Relaxed structures: TiMo2Al8

In TiMo2Al8, one Ti atom in 5 was replaced by Mg, Zr or Ta. All runs used one cell of 55 atoms, in which the atoms and the lattice relaxed.

TiMo2Al8 (Cm), relaxed in HSE06:
{"group": "Cm", "cell": {"a": 9.246, "b": 3.701, "c": 9.914, "beta": 101.92}, "sites": [["Al", "2a", 0.0406, 0.5, 0.8186], ["Al", "2a", 0.1267, 0.5, 0.4574], ["Al", "2a", 0.192, 0, 0.2742], ["Al", "2a", 0.232, 0.5, 0.0893], ["Al", "2a", 0.2721, 0, 0.9085], ["Al", "2a", 0.3098, 0.5, 0.7242], ["Al", "2a", 0.364, 0, 0.5449], ["Al", "2a", 0.4669, 0, 0.1816], ["Mo", "2a", 0.0875, 0, 0.6537], ["Mo", "2a", 0.4993, 0.5, 0.9936], ["Ti", "2a", 0.4091, 0.5, 0.3541]]}

Mg substituting for Ti in TiMo2Al8 (Cm), 1 in 5, relaxed in r2SCAN:
55
Lattice="9.2372 0 -0.1024 -2.0158 0 9.8486 -4.6186 -9.244 0.0512" pbc="T T T"
Al 6.568 0 0.739
Al 1.969 -5.563 0.84
Al 6.587 -3.681 0.788
Al 1.967 -1.846 0.847
Al -2.652 -7.398 0.899
Al 3.957 -7.402 1.718
Al 3.928 -3.708 1.706
Al 3.969 0 1.741
Al -0.691 -5.536 1.757
Al -0.661 -1.842 1.769
Al 5.829 -5.527 2.572
Al 1.21 -3.717 2.624
Al 5.795 -1.891 2.6
Al 1.295 0 2.645
Al 1.176 -7.353 2.652
Ti 3.064 -5.559 3.37
Ti -1.554 -3.685 3.421
Ti 3.076 -1.859 3.419
Ti -1.542 -7.385 3.47
Mg 7.678 0 3.568
Al 4.895 -3.75 4.449
Al 0.276 -5.494 4.501
Al 0.336 -1.961 4.513
Al 4.728 0 4.49
Al -4.283 -7.283 4.565
Al 2.28 -3.742 5.324
Al 6.824 -1.998 5.332
Al 2.18 0 5.309
Al 2.206 -7.246 5.383
Al -2.338 -5.502 5.375
Mo -0.501 -7.381 6.444
Mo 4.115 -5.559 6.43
Mo 4.117 -1.863 6.393
Mo -0.528 0 6.413
Mo -0.504 -3.685 6.481
Al 6.023 0 6.995
Al 1.416 -1.863 7.1
Al -3.203 -7.381 7.151
Al 1.397 -5.509 7.163
Al -3.221 -3.735 7.214
Al 3.339 -7.407 8.016
Al 3.341 -3.697 8.036
Al 3.333 0 7.985
Al -1.277 -5.547 8.087
Al -1.28 -1.837 8.068
Al 0.696 -7.405 8.903
Al 0.685 -3.682 8.937
Al 5.315 -1.839 8.852
Al 0.688 0 8.916
Al -3.934 -5.562 8.988
Mo 2.613 -5.562 9.735
Mo 2.625 -1.828 9.742
Mo -1.994 -7.416 9.794
Mo -2.006 -3.682 9.787
Mo -2.003 0 9.803

Mg substituting for Ti in TiMo2Al8 (Cm), 1 in 5, relaxed in PBEsol:
55
Lattice="9.2305 0 -0.09 -2.0011 0 9.8484 -4.6153 -9.2124 0.045" pbc="T T T"
Al 1.966 -5.547 0.841
Al 6.581 -3.666 0.796
Al 1.961 -1.839 0.848
Al 6.563 0 0.75
Al -2.654 -7.373 0.893
Al 3.95 -7.379 1.719
Al -0.694 -5.519 1.747
Al 3.921 -3.693 1.702
Al 3.968 0 1.739
Al -0.665 -1.834 1.764
Al 5.825 -5.507 2.581
Al 1.21 -3.706 2.626
Al 5.788 -1.887 2.616
Al 1.299 0 2.647
Al 1.172 -7.325 2.661
Ti 3.074 -5.535 3.371
Ti -1.541 -3.678 3.416
Ti 3.08 -1.855 3.414
Ti -1.535 -7.358 3.459
Mg 7.676 0 3.596
Al 0.28 -5.48 4.505
Al 4.895 -3.732 4.46
Al 0.341 -1.961 4.519
Al 4.717 0 4.494
Al -4.274 -7.251 4.564
Al 2.298 -3.725 5.329
Al 6.838 -2.002 5.347
Al 2.186 0 5.312
Al 2.222 -7.21 5.392
Al -2.317 -5.487 5.374
Mo -0.489 -7.355 6.447
Mo 4.122 -5.537 6.438
Mo 4.127 -1.858 6.402
Mo -0.513 0 6.415
Mo -0.494 -3.675 6.483
Al 6.032 0 6.994
Al -3.189 -7.356 7.149
Al 1.426 -1.856 7.104
Al 1.408 -5.488 7.168
Al -3.208 -3.724 7.213
Al 3.348 -7.382 8.026
Al 3.35 -3.682 8.044
Al 3.341 0 7.992
Al -1.266 -5.53 8.089
Al -1.267 -1.83 8.071
Al 0.708 -7.382 8.904
Al 0.695 -3.669 8.941
Al 5.324 -1.83 8.859
Al 0.699 0 8.919
Al -3.92 -5.544 8.986
Mo 2.622 -5.538 9.744
Mo 2.634 -1.823 9.75
Mo -1.981 -7.389 9.795
Mo -1.993 -3.674 9.789
Mo -1.989 0 9.804

Mg substituting for Ti in TiMo2Al8 (Cm), 1 in 5, relaxed in HSE06:
55
Lattice="9.2459 0 -0.0811 -1.9949 0 9.8553 -4.623 -9.2075 0.0405" pbc="T T T"
Al 6.565 0 0.744
Al 1.972 -5.545 0.843
Al 6.595 -3.662 0.802
Al -2.65 -7.366 0.895
Al 1.973 -1.842 0.854
Al 3.973 -7.37 1.721
Al 3.943 -3.694 1.719
Al -0.68 -5.514 1.759
Al -0.65 -1.837 1.761
Al 3.985 0 1.751
Al 5.849 -5.499 2.588
Al 1.226 -3.709 2.628
Al 5.806 -1.882 2.618
Al 1.183 -7.326 2.659
Al 1.335 0 2.655
Ti 3.066 -5.553 3.353
Ti -1.557 -3.655 3.393
Ti 3.081 -1.854 3.434
Ti -1.542 -7.354 3.474
Mg 7.697 0 3.611
Al 0.277 -5.444 4.508
Al 4.9 -3.764 4.467
Al 0.336 -1.994 4.521
Al 4.679 0 4.518
Al -4.287 -7.213 4.562
Al 2.313 -3.751 5.333
Al 2.168 0 5.323
Al 2.235 -7.176 5.4
Al -2.31 -5.457 5.373
Al 6.858 -2.032 5.359
Mo 4.139 -1.856 6.414
Mo -0.516 0 6.426
Mo -0.484 -7.351 6.455
Mo 4.138 -5.537 6.475
Mo -0.485 -3.67 6.515
Al 6.046 0 6.98
Al -3.194 -7.344 7.144
Al 1.429 -1.864 7.103
Al 1.414 -5.482 7.186
Al -3.209 -3.726 7.226
Al 3.359 -7.379 8.038
Al 3.352 0 7.996
Al -1.257 -5.527 8.097
Al 3.366 -3.681 8.057
Al -1.264 -1.828 8.079
Al 0.72 -7.382 8.91
Al 5.343 -1.826 8.869
Al 0.713 0 8.928
Al -3.915 -5.543 8.994
Al 0.708 -3.665 8.953
Mo 2.636 -5.536 9.749
Mo 2.651 -1.82 9.748
Mo -1.972 -7.388 9.789
Mo -1.987 -3.672 9.789
Mo -1.981 0 9.816

Zr substituting for Ti in TiMo2Al8 (Cm), 1 in 5, relaxed in r2SCAN:
55
Lattice="9.2667 0 -0.0739 -1.992 0 9.7752 -4.6333 -9.2898 0.037" pbc="T T T"
Al 1.966 -5.583 0.834
Al 6.6 -3.707 0.797
Al 6.585 0 0.805
Al -2.655 -7.44 0.891
Al 1.979 -1.849 0.854
Al 3.983 -7.403 1.708
Al 3.956 -3.72 1.723
Al -0.65 -1.887 1.745
Al -0.677 -5.57 1.76
Al 3.975 0 1.754
Al 5.857 -5.556 2.585
Al 1.223 -3.734 2.622
Al 5.824 -1.894 2.614
Al 1.19 -7.396 2.651
Al 1.256 0 2.669
Ti 3.085 -5.577 3.383
Ti -1.548 -3.713 3.42
Ti 3.096 -1.882 3.443
Ti -1.538 -7.408 3.48
Zr 7.752 0 3.458
Al 4.92 -3.769 4.433
Al 4.884 0 4.422
Al -4.314 -7.325 4.518
Al 0.286 -5.521 4.47
Al 0.32 -1.965 4.481
Al 2.26 -7.318 5.326
Al -2.341 -5.519 5.344
Al 2.292 -3.771 5.307
Al 6.893 -1.972 5.289
Al 2.249 0 5.293
Mo 4.137 -1.868 6.334
Mo -0.496 -7.422 6.371
Mo 4.151 -5.565 6.391
Mo -0.482 -3.725 6.428
Mo -0.484 0 6.379
Al 6.072 0 6.965
Al -3.2 -7.417 7.096
Al 1.424 -5.558 7.108
Al -3.209 -3.732 7.145
Al 1.433 -1.872 7.059
Al 3.37 0 7.945
Al 3.369 -7.436 7.967
Al -1.259 -5.581 8.012
Al 3.374 -3.709 7.975
Al -1.264 -1.854 8.004
Al 0.708 -7.451 8.85
Al 5.341 -1.839 8.813
Al -3.926 -5.583 8.913
Al 0.708 -3.707 8.876
Al 0.709 0 8.851
Mo -1.992 -7.439 9.714
Mo 2.647 -5.573 9.678
Mo -1.986 -3.716 9.715
Mo 2.641 -1.851 9.677
Mo 7.277 0 9.654

Zr substituting for Ti in TiMo2Al8 (Cm), 1 in 5, relaxed in PBEsol:
55
Lattice="9.2569 0 -0.0681 -1.9838 0 9.7697 -4.6284 -9.2553 0.034" pbc="T T T"
Al 1.963 -5.563 0.834
Al 6.592 -3.692 0.8
Al 6.578 0 0.812
Al -2.654 -7.415 0.89
Al 1.974 -1.84 0.856
Al 3.975 -7.379 1.706
Al 3.951 -3.703 1.72
Al -0.654 -1.876 1.74
Al -0.678 -5.552 1.754
Al 3.967 0 1.751
Al 5.854 -5.536 2.59
Al 1.225 -3.719 2.624
Al 5.823 -1.886 2.619
Al 1.194 -7.369 2.653
Al 1.258 0 2.673
Ti 3.09 -5.555 3.377
Ti -1.539 -3.7 3.411
Ti 3.101 -1.874 3.441
Ti -1.528 -7.381 3.475
Zr 7.752 0 3.465
Al 4.915 -3.754 4.437
Al 4.88 0 4.424
Al -4.312 -7.294 4.517
Al 0.286 -5.501 4.471
Al 0.316 -1.961 4.483
Al 2.27 -7.287 5.323
Al -2.327 -5.497 5.337
Al 2.301 -3.758 5.303
Al 6.898 -1.969 5.289
Al 2.26 0 5.293
Mo 4.136 -1.86 6.333
Mo -0.492 -7.395 6.367
Mo 4.149 -5.544 6.394
Mo -0.479 -3.712 6.428
Mo -0.483 0 6.37
Al 6.069 0 6.962
Al -3.193 -7.39 7.089
Al 1.427 -5.537 7.107
Al -3.202 -3.719 7.141
Al 1.435 -1.865 7.055
Al 3.371 0 7.945
Al 3.369 -7.41 7.967
Al -1.254 -5.562 8.012
Al 3.374 -3.693 7.978
Al -1.26 -1.845 8.001
Al 0.711 -7.425 8.846
Al 5.34 -1.83 8.812
Al 0.712 0 8.847
Al -3.918 -5.564 8.907
Al 0.711 -3.691 8.873
Mo -1.986 -7.415 9.71
Mo 2.648 -5.554 9.678
Mo -1.98 -3.701 9.712
Mo 2.642 -1.84 9.676
Mo 7.273 0 9.656

Zr substituting for Ti in TiMo2Al8 (Cm), 1 in 5, relaxed in HSE06:
55
Lattice="9.2727 0 -0.0544 -1.9727 0 9.7713 -4.6364 -9.2522 0.0272" pbc="T T T"
Al 1.967 -5.564 0.838
Al 6.604 -3.688 0.81
Al 6.588 0 0.819
Al -2.655 -7.419 0.886
Al 1.982 -1.833 0.859
Al 3.994 -7.375 1.712
Al 3.963 -3.705 1.725
Al -0.642 -1.877 1.739
Al -0.673 -5.547 1.752
Al 3.982 0 1.765
Al 5.867 -5.533 2.591
Al 1.231 -3.72 2.618
Al 5.839 -1.888 2.639
Al 1.203 -7.364 2.666
Al 1.268 0 2.703
Ti 3.087 -5.553 3.369
Ti -1.549 -3.699 3.396
Ti -1.536 -7.373 3.483
Ti 3.101 -1.879 3.456
Zr 7.758 0 3.483
Al 4.868 0 4.43
Al -4.33 -7.271 4.504
Al 0.29 -5.474 4.48
Al 4.926 -3.778 4.453
Al 0.307 -1.981 4.477
Al 2.287 -7.257 5.33
Al -2.313 -5.473 5.346
Al 2.323 -3.779 5.319
Al 6.923 -1.995 5.303
Al 2.275 0 5.301
Mo 4.154 -1.864 6.346
Mo -0.482 -7.388 6.373
Mo 4.173 -5.543 6.42
Mo -0.463 -3.709 6.447
Mo -0.469 0 6.372
Al 1.447 -1.87 7.049
Al 6.088 0 6.952
Al -3.189 -7.382 7.076
Al 1.439 -5.533 7.124
Al -3.198 -3.719 7.151
Al 3.393 0 7.949
Al 3.389 -7.409 7.973
Al -1.24 -5.559 8.015
Al 3.397 -3.694 7.988
Al -1.247 -1.843 8
Al 0.727 -7.426 8.85
Al 5.364 -1.826 8.822
Al 0.731 0 8.845
Al -3.909 -5.565 8.909
Al 0.727 -3.687 8.882
Mo -1.975 -7.412 9.704
Mo 2.668 -5.553 9.677
Mo -1.969 -3.699 9.704
Mo 2.662 -1.841 9.677
Mo 7.302 0 9.66

Ta substituting for Ti in TiMo2Al8 (Cm), 1 in 5, relaxed in r2SCAN:
55
Lattice="9.242 0 -0.0682 -1.9809 0 9.7534 -4.621 -9.2684 0.0341" pbc="T T T"
Al 6.583 -3.722 0.821
Al 6.567 0 0.802
Al -2.656 -7.408 0.889
Al 1.962 -5.546 0.855
Al 1.965 -1.86 0.854
Al 3.961 -7.384 1.721
Al 3.945 -3.709 1.742
Al 3.937 0 1.73
Al -0.676 -5.559 1.776
Al -0.66 -1.885 1.755
Al 1.206 -7.409 2.633
Al 5.839 -5.565 2.645
Al 5.827 -1.859 2.599
Al 1.2 0 2.645
Al 1.218 -3.703 2.679
Ta 7.697 0 3.31
Ti 3.085 -1.848 3.418
Ti -1.536 -7.42 3.452
Ti 3.094 -5.556 3.454
Ti -1.527 -3.712 3.488
Al 4.912 -3.678 4.418
Al 4.938 0 4.423
Al -4.325 -7.468 4.487
Al 0.291 -5.59 4.452
Al 0.296 -1.8 4.452
Al 2.279 -7.47 5.289
Al -2.347 -5.587 5.326
Al 2.274 -3.682 5.291
Al 6.9 -1.799 5.255
Al 2.289 0 5.295
Mo 4.135 -5.56 6.315
Mo -0.486 -3.708 6.349
Mo 4.146 -1.851 6.345
Mo -0.475 -7.417 6.379
Mo -0.47 0 6.414
Al 1.437 -5.566 7.027
Al 1.431 -1.843 7.05
Al -3.19 -7.425 7.084
Al -3.184 -3.702 7.061
Al 6.057 0 7.051
Al 3.366 -3.709 7.94
Al 3.367 -7.413 7.954
Al -1.255 -5.56 7.974
Al -1.254 -1.856 7.988
Al 3.37 0 7.956
Al 0.71 -7.402 8.849
Al 0.713 -3.71 8.835
Al 5.331 -1.866 8.815
Al -3.908 -5.559 8.869
Al 0.713 0 8.856
Mo 7.257 0 9.644
Mo -1.977 -7.409 9.702
Mo 2.647 -5.551 9.663
Mo -1.974 -3.718 9.697
Mo 2.644 -1.859 9.668

Ta substituting for Ti in TiMo2Al8 (Cm), 1 in 5, relaxed in PBEsol:
55
Lattice="9.233 0 -0.0632 -1.9737 0 9.7439 -4.6165 -9.2381 0.0316" pbc="T T T"
Al 6.575 -3.709 0.822
Al 6.561 0 0.808
Al -2.655 -7.385 0.887
Al 1.958 -5.529 0.854
Al 1.962 -1.853 0.855
Al 3.956 -7.359 1.717
Al 3.94 -3.698 1.737
Al -0.661 -1.879 1.749
Al 3.934 0 1.729
Al -0.677 -5.54 1.769
Al 1.209 -7.382 2.635
Al 5.837 -5.546 2.645
Al 5.826 -1.856 2.603
Al 1.221 -3.692 2.677
Al 1.204 0 2.651
Ta 7.697 0 3.319
Ti -1.526 -7.394 3.447
Ti 3.098 -5.537 3.445
Ti 3.09 -1.844 3.415
Ti -1.519 -3.701 3.476
Al 4.907 -3.672 4.42
Al 4.931 0 4.423
Al -4.323 -7.431 4.483
Al 0.29 -5.566 4.451
Al 0.294 -1.807 4.451
Al 2.285 -7.433 5.285
Al -2.333 -5.563 5.32
Al 2.284 -3.675 5.288
Al 6.902 -1.805 5.253
Al 2.296 0 5.287
Mo 4.134 -5.542 6.315
Mo -0.482 -3.696 6.346
Mo 4.143 -1.845 6.34
Mo -0.473 -7.393 6.372
Mo -0.469 0 6.401
Al 1.437 -5.546 7.026
Al 1.432 -1.838 7.042
Al 6.054 0 7.041
Al -3.185 -7.4 7.074
Al -3.179 -3.692 7.058
Al 3.366 -3.696 7.938
Al 3.366 -7.389 7.951
Al -1.25 -5.542 7.97
Al -1.25 -1.85 7.982
Al 3.369 0 7.953
Al 0.713 -7.38 8.842
Al 0.715 -3.696 8.829
Al 5.329 -1.858 8.81
Al 0.716 0 8.848
Al -3.902 -5.542 8.86
Mo 7.254 0 9.641
Mo -1.972 -7.385 9.695
Mo 2.647 -5.532 9.656
Mo -1.969 -3.706 9.688
Mo 2.644 -1.853 9.663

Ta substituting for Ti in TiMo2Al8 (Cm), 1 in 5, relaxed in HSE06:
55
Lattice="9.2448 0 -0.0521 -1.9645 0 9.7505 -4.6224 -9.238 0.0261" pbc="T T T"
Al 6.586 -3.717 0.833
Al 6.567 0 0.807
Al -2.655 -7.38 0.885
Al 1.964 -5.521 0.859
Al 1.967 -1.858 0.858
Al 3.968 -7.351 1.721
Al -0.655 -1.887 1.747
Al 3.94 0 1.724
Al -0.674 -5.543 1.779
Al 3.949 -3.695 1.753
Al 1.217 -7.383 2.63
Al 5.839 -1.855 2.604
Al 1.2 0 2.638
Al 5.854 -5.553 2.679
Al 1.232 -3.685 2.705
Ta 7.701 0 3.296
Ti -1.533 -7.408 3.444
Ti 3.089 -1.831 3.418
Ti 3.099 -5.539 3.467
Ti -1.523 -3.699 3.493
Al 4.898 -3.649 4.425
Al 4.947 0 4.444
Al -4.333 -7.474 4.484
Al 0.276 -5.589 4.451
Al 0.289 -1.764 4.458
Al 2.301 -7.478 5.294
Al -2.324 -5.585 5.322
Al 2.298 -3.653 5.296
Al 6.924 -1.76 5.267
Al 2.319 0 5.308
Mo 4.145 -5.544 6.321
Mo -0.477 -3.694 6.347
Mo -0.464 -7.397 6.39
Mo 4.158 -1.841 6.364
Mo -0.458 0 6.441
Al 1.447 -5.55 7.009
Al -3.176 -3.688 7.035
Al -3.184 -7.404 7.078
Al 1.438 -1.834 7.052
Al 6.073 0 7.079
Al 3.385 -3.698 7.942
Al 3.382 -7.386 7.966
Al -1.238 -5.54 7.969
Al -1.241 -1.852 7.992
Al 3.389 0 7.97
Al 0.731 -3.7 8.831
Al 5.348 -1.867 8.825
Al 0.726 -7.371 8.851
Al -3.892 -5.538 8.857
Al 0.728 0 8.861
Mo -1.962 -7.379 9.692
Mo 2.665 -5.526 9.662
Mo -1.957 -3.712 9.688
Mo 2.661 -1.859 9.666
Mo 7.272 0 9.655
